Computed properties of PbHgSe2 (I-42d)

PbHgSe2 was built from CdHgSe2 (I-42d) by replacing Cd by Pb.

VASP relaxed the cell in PBEsol, with PBE PAW potentials (Se, Hg, Pb_d), a 450 eV cutoff, Gaussian smearing of 0.02 eV. That geometry also served for G0W0@HSE06 (VASP). A copy was also relaxed with the machine-learned potential PET-MAD-S 1.6.

Computing times, on virtual CPUs of a shared Intel Xeon server
Method | k-points | One run
PBEsol (VASP) | 5×5×5 | not given
r2SCAN (GPAW) | 5×5×5 | 12 min on 8 CPUs
B1WC (VASP) | 3×3×3 | not given
HSE06 (VASP) | 3×3×3 | not given
G0W0@HSE06 (VASP) | 3×3×3 | not given
evGW0@r2SCAN (VASP) | 2×2×2 | not given
PET-MAD-S 1.6 | n/a | under 1 s on 1 CPU
One run is the wall time to compute the 8-atom cell from scratch, at fixed geometry with those k-points, plus any analysis of its bands, orbitals and charges, which differs between methods. Semilocal runs correct the energies, forces and stresses of B1WC (VASP) and HSE06 (VASP) for a coarse k-mesh, and a single run's time leaves them out.

A machine-learned potential finds that this structure, once disturbed, distorts and gains at least 25 meV per atom. The G0W0@HSE06 gap is rough, as its basis and k-mesh aren't fully converged. Spin-orbit coupling is left out of the properties listed below, though the crystal holds Hg and Pb.

The crystal is tetragonal (I-42d). Its primitive cell in extended XYZ format, in Å:
8
Lattice="-3.2641 3.2641 6.3287 3.2641 -3.2641 6.3287 3.2641 3.2641 -6.3287" pbc="T T T"
Se 1.632 1.856 4.747
Se 1.856 -1.632 7.911
Se 1.632 1.408 -1.582
Se 1.408 4.896 1.582
Pb 3.264 0 3.164
Pb 0 0 6.329
Hg 0 3.264 3.164
Hg 0 0 0

At 0 K, PBEsol finds it unstable against strain, though local-orbital LDA in the program SIESTA finds no imaginary vibration at the zone centre.

Method | Band gap (eV) | Formation energy (eV/atom) | Volume per atom (Å³) | Harmonic-mean electron mass (m_e)
PBEsol | 0.82 | −0.210 | 33.71 | 0.428
G0W0@HSE06 | 1.83 | n/a | n/a | n/a
PET-MAD-S 1.6 | n/a | −0.327 | 34.51 | n/a

In PBEsol the gap is indirect; the valence edge is mainly Se p; the conduction edge is mainly Hg s and Pb p. The self-consistent evGW0@r2SCAN in the program VASP gives a band gap of 1.64 eV.